Relaxed structures: Zr2Sn2S7Se

In Zr2Sn2S7Se, one Sn atom in 6 (site 2 of 2) was replaced by Al, Ga or In. All runs used one cell of 36 atoms, in which the atoms and the lattice relaxed.

Zr2Sn2S7Se (P3m1), relaxed in r2SCAN+D3(BJ) (VASP):
{"group": "P3m1", "cell": {"a": 3.679, "c": 23.867}, "sites": [["S", "1a", 0, 0, 0.2496], ["S", "1a", 0, 0, 0.4997], ["S", "1a", 0, 0, 0.7479], ["S", "1b", "1/3", "2/3", 0.1292], ["S", "1b", "1/3", "2/3", 0.626], ["S", "1c", "2/3", "1/3", 0.3778], ["S", "1c", "2/3", "1/3", 0.8727], ["Se", "1a", 0, 0, 0.0005], ["Sn", "1b", "1/3", "2/3", 0.4387], ["Sn", "1c", "2/3", "1/3", 0.6869], ["Zr", "1b", "1/3", "2/3", 0.9318], ["Zr", "1c", "2/3", "1/3", 0.1894]]}

Al substituting for Sn (site 2 of 2) in Zr2Sn2S7Se (P3m1), 1 in 6, relaxed in r2SCAN+D3(BJ) (VASP):
{"group": "P31m", "cell": {"a": 6.362, "c": 23.239}, "sites": [["Al", "1a", 0, 0, 0.4395], ["S", "1a", 0, 0, 0.1329], ["S", "1a", 0, 0, 0.6184], ["S", "2b", "1/3", "2/3", 0.1329], ["S", "2b", "1/3", "2/3", 0.6183], ["S", "3c", 0, 0.3193, 0.3806], ["S", "3c", 0, 0.3333, 0.8707], ["S", "3c", 0, 0.6667, 0.2566], ["S", "3c", 0, 0.6667, 0.7436], ["S", "3c", 0, 0.681, 0.4986], ["Se", "3c", 0, 0.6667, 0.0021], ["Sn", "2b", "1/3", "2/3", 0.4395], ["Sn", "3c", 0, 0.3336, 0.6806], ["Zr", "1a", 0, 0, 0.9314], ["Zr", "2b", "1/3", "2/3", 0.9314], ["Zr", "3c", 0, 0.3333, 0.195]]}

Al substituting for Sn (site 2 of 2) in Zr2Sn2S7Se (P3m1), 1 in 6, relaxed in PBE+D3(BJ) (GPAW):
{"group": "P31m", "cell": {"a": 6.325, "c": 22.757}, "sites": [["Al", "1a", 0, 0, 0.4394], ["S", "1a", 0, 0, 0.1307], ["S", "1a", 0, 0, 0.6163], ["S", "2b", "1/3", "2/3", 0.1307], ["S", "2b", "1/3", "2/3", 0.6161], ["S", "3c", 0, 0.3181, 0.3784], ["S", "3c", 0, 0.3334, 0.8691], ["S", "3c", 0, 0.6666, 0.2578], ["S", "3c", 0, 0.6668, 0.7463], ["S", "3c", 0, 0.6819, 0.5009], ["Se", "3c", 0, 0.6667, 0.0044], ["Sn", "2b", "1/3", "2/3", 0.4394], ["Sn", "3c", 0, 0.3337, 0.6808], ["Zr", "1a", 0, 0, 0.9312], ["Zr", "2b", "1/3", "2/3", 0.9312], ["Zr", "3c", 0, 0.3333, 0.1947]]}

Ga substituting for Sn (site 2 of 2) in Zr2Sn2S7Se (P3m1), 1 in 6, relaxed in r2SCAN+D3(BJ) (VASP):
{"group": "P31m", "cell": {"a": 6.369, "c": 23.223}, "sites": [["Ga", "1a", 0, 0, 0.4396], ["S", "1a", 0, 0, 0.1327], ["S", "1a", 0, 0, 0.6186], ["S", "2b", "1/3", "2/3", 0.1327], ["S", "2b", "1/3", "2/3", 0.6184], ["S", "3c", 0, 0.3233, 0.3801], ["S", "3c", 0, 0.3333, 0.8707], ["S", "3c", 0, 0.6665, 0.7437], ["S", "3c", 0, 0.6665, 0.2563], ["S", "3c", 0, 0.6765, 0.4998], ["Se", "3c", 0, 0.6667, 0.0019], ["Sn", "2b", "1/3", "2/3", 0.4398], ["Sn", "3c", 0, 0.3334, 0.6807], ["Zr", "1a", 0, 0, 0.9313], ["Zr", "2b", "1/3", "2/3", 0.9313], ["Zr", "3c", 0, 0.3333, 0.1948]]}

Ga substituting for Sn (site 2 of 2) in Zr2Sn2S7Se (P3m1), 1 in 6, relaxed in PBE+D3(BJ) (GPAW):
{"group": "P31m", "cell": {"a": 6.334, "c": 22.739}, "sites": [["Ga", "1a", 0, 0, 0.4394], ["S", "1a", 0, 0, 0.1306], ["S", "1a", 0, 0, 0.6164], ["S", "2b", "1/3", "2/3", 0.1306], ["S", "2b", "1/3", "2/3", 0.6161], ["S", "3c", 0, 0.3235, 0.3776], ["S", "3c", 0, 0.3333, 0.8692], ["S", "3c", 0, 0.6665, 0.2576], ["S", "3c", 0, 0.6666, 0.7463], ["S", "3c", 0, 0.6764, 0.5022], ["Se", "3c", 0, 0.6667, 0.0043], ["Sn", "2b", "1/3", "2/3", 0.4396], ["Sn", "3c", 0, 0.3335, 0.6808], ["Zr", "1a", 0, 0, 0.9312], ["Zr", "2b", "1/3", "2/3", 0.9312], ["Zr", "3c", 0, 0.3333, 0.1945]]}

In substituting for Sn (site 2 of 2) in Zr2Sn2S7Se (P3m1), 1 in 6, spin-polarized, relaxed in r2SCAN+D3(BJ) (VASP):
{"group": "P31m", "cell": {"a": 6.372, "c": 23.812}, "sites": [["In", "1a", 0, 0, 0.4386], ["S", "1a", 0, 0, 0.1295], ["S", "1a", 0, 0, 0.6253], ["S", "2b", "1/3", "2/3", 0.1295], ["S", "2b", "1/3", "2/3", 0.6253], ["S", "3c", 0, 0.3333, 0.8725], ["S", "3c", 0, 0.3402, 0.3772], ["S", "3c", 0, 0.6597, 0.5006], ["S", "3c", 0, 0.6667, 0.7475], ["S", "3c", 0, 0.6668, 0.2502], ["Se", "3c", 0, 0.6667, 0.0007], ["Sn", "2b", "1/3", "2/3", 0.4388], ["Sn", "3c", 0, 0.3332, 0.686], ["Zr", "1a", 0, 0, 0.9315], ["Zr", "2b", "1/3", "2/3", 0.9315], ["Zr", "3c", 0, 0.3333, 0.1902]]}

In substituting for Sn (site 2 of 2) in Zr2Sn2S7Se (P3m1), 1 in 6, spin-polarized, relaxed in PBE+D3(BJ) (GPAW):
{"group": "P31m", "cell": {"a": 6.343, "c": 23.128}, "sites": [["In", "1a", 0, 0, 0.438], ["S", "1a", 0, 0, 0.1278], ["S", "1a", 0, 0, 0.6222], ["S", "2b", "1/3", "2/3", 0.1279], ["S", "2b", "1/3", "2/3", 0.6223], ["S", "3c", 0, 0.3334, 0.871], ["S", "3c", 0, 0.3396, 0.3738], ["S", "3c", 0, 0.66, 0.5025], ["S", "3c", 0, 0.6667, 0.7501], ["S", "3c", 0, 0.6669, 0.2526], ["Se", "3c", 0, 0.6667, 0.0038], ["Sn", "2b", "1/3", "2/3", 0.438], ["Sn", "3c", 0, 0.3332, 0.6857], ["Zr", "1a", 0, 0, 0.9317], ["Zr", "2b", "1/3", "2/3", 0.9318], ["Zr", "3c", 0, 0.3333, 0.1907]]}
